Relaxed structures: MgZnO2

The amount of Li in strained MgZnO2 was varied, by putting it in place of one Zn atom in cells of 32 and 16 atoms. In each cell the atoms and the lattice normal to the strained plane relaxed.

MgZnO2 (I-42d), under +0.75% of biaxial strain in the (001) plane, relaxed in r2SCAN (VASP):
{"group": "I-42d", "cell": {"a": 4.576, "c": 9.055}, "sites": [["Mg", "4b", 0, 0, 0.5], ["O", "8d", 0.246, 0.75, 0.625], ["Zn", "4a", 0, 0, 0]]}

MgZnO2 (I-42d), under +0.75% of biaxial strain in the (001) plane, relaxed in HSE06 (VASP):
{"group": "I-42d", "cell": {"a": 4.576, "c": 9.125}, "sites": [["Mg", "4b", 0, 0, 0.5], ["O", "8d", 0.2456, 0.75, 0.625], ["Zn", "4a", 0, 0, 0]]}

Li substituting for Zn in MgZnO2 (I-42d), under +0.75% of biaxial strain in the (001) plane, 12.5% Li, spin-polarized, relaxed in PBEsol (Quantum ESPRESSO):
{"group": "I-4", "cell": {"a": 6.472, "c": 18.053}, "sites": [["Li", "2a", 0, 0, 0], ["Mg", "4e", 0, 0, 0.2499], ["Mg", "4f", 0, 0.5, 0.0003], ["Mg", "8g", 0.2473, 0.2493, 0.124], ["O", "8g", 0, 0.7504, 0.563], ["O", "8g", 0.0003, 0.2502, 0.8125], ["O", "8g", 0.0004, 0.7472, 0.0628], ["O", "8g", 0.0005, 0.7508, 0.3122], ["Zn", "2b", 0, 0, 0.5], ["Zn", "2c", 0, 0.5, 0.25], ["Zn", "2d", 0, 0.5, 0.75], ["Zn", "8g", 0.245, 0.7498, 0.1234]]}

Li substituting for Zn in MgZnO2 (I-42d), under +0.75% of biaxial strain in the (001) plane, 25% Li, spin-polarized, relaxed in PBEsol (Quantum ESPRESSO):
16
Lattice="-2.2882 2.2882 -4.4904 2.2882 -2.2882 -4.4904 -4.5763 -4.5763 0" pbc="T T T"
O -3.434 -3.42 -5.62
O -1.143 -1.156 -5.62
Zn -2.288 -2.288 -4.488
Mg 0 0 -4.488
O -3.435 -5.7 -3.359
O -1.148 -3.433 -3.362
O -3.428 -1.143 -3.362
O -1.142 1.123 -3.359
Zn -2.335 -4.575 -2.244
Mg -4.585 -2.308 -2.245
Mg 0.009 -2.269 -2.245
Zn -2.242 -0.001 -2.244
O -3.418 -3.424 -1.13
O -1.158 -1.152 -1.13
Mg -2.288 -2.288 -0.006
Li 0 0 -0.003

Li substituting for Zn in MgZnO2 (I-42d), under +0.75% of biaxial strain in the (001) plane, 25% Li, spin-polarized, relaxed in r2SCAN (VASP):
16
Lattice="-2.2882 2.2882 -4.478 2.2882 -2.2882 -4.478 -4.5763 -4.5763 0" pbc="T T T"
O -3.436 -3.429 -5.606
O -1.141 -1.148 -5.606
Zn -2.288 -2.288 -4.474
Mg 0 0 -4.484
O -3.449 -5.692 -3.345
O -1.139 -3.434 -3.35
O -3.437 -1.143 -3.35
O -1.127 1.116 -3.345
Zn -2.333 -4.572 -2.238
Mg -4.587 -2.302 -2.238
Mg 0.01 -2.274 -2.238
Zn -2.243 -0.004 -2.238
O -3.422 -3.414 -1.126
O -1.155 -1.163 -1.126
Mg -2.288 -2.288 -0.004
Li 0 0 -0.012

Li substituting for Zn in MgZnO2 (I-42d), under +0.75% of biaxial strain in the (001) plane, 25% Li, spin-polarized, relaxed in HSE06 (VASP):
16
Lattice="-2.2882 2.2882 -4.5252 2.2882 -2.2882 -4.5252 -4.5763 -4.5763 0" pbc="T T T"
Mg -2.296 -4.58 -6.788
Mg -2.28 0.004 -6.788
O -3.436 -3.44 -5.666
O -1.14 -1.137 -5.666
Mg 0 0 -4.552
Zn -2.288 -2.288 -4.525
O -3.457 -5.666 -3.366
O -1.128 -3.432 -3.388
O -3.449 -1.144 -3.388
O -1.119 1.09 -3.366
Zn -2.303 -4.56 -2.254
Zn -2.273 -0.016 -2.254
O -3.441 -3.417 -1.127
O -1.135 -1.16 -1.127
Mg -2.288 -2.288 -0.001
Li 0 0 -0.048
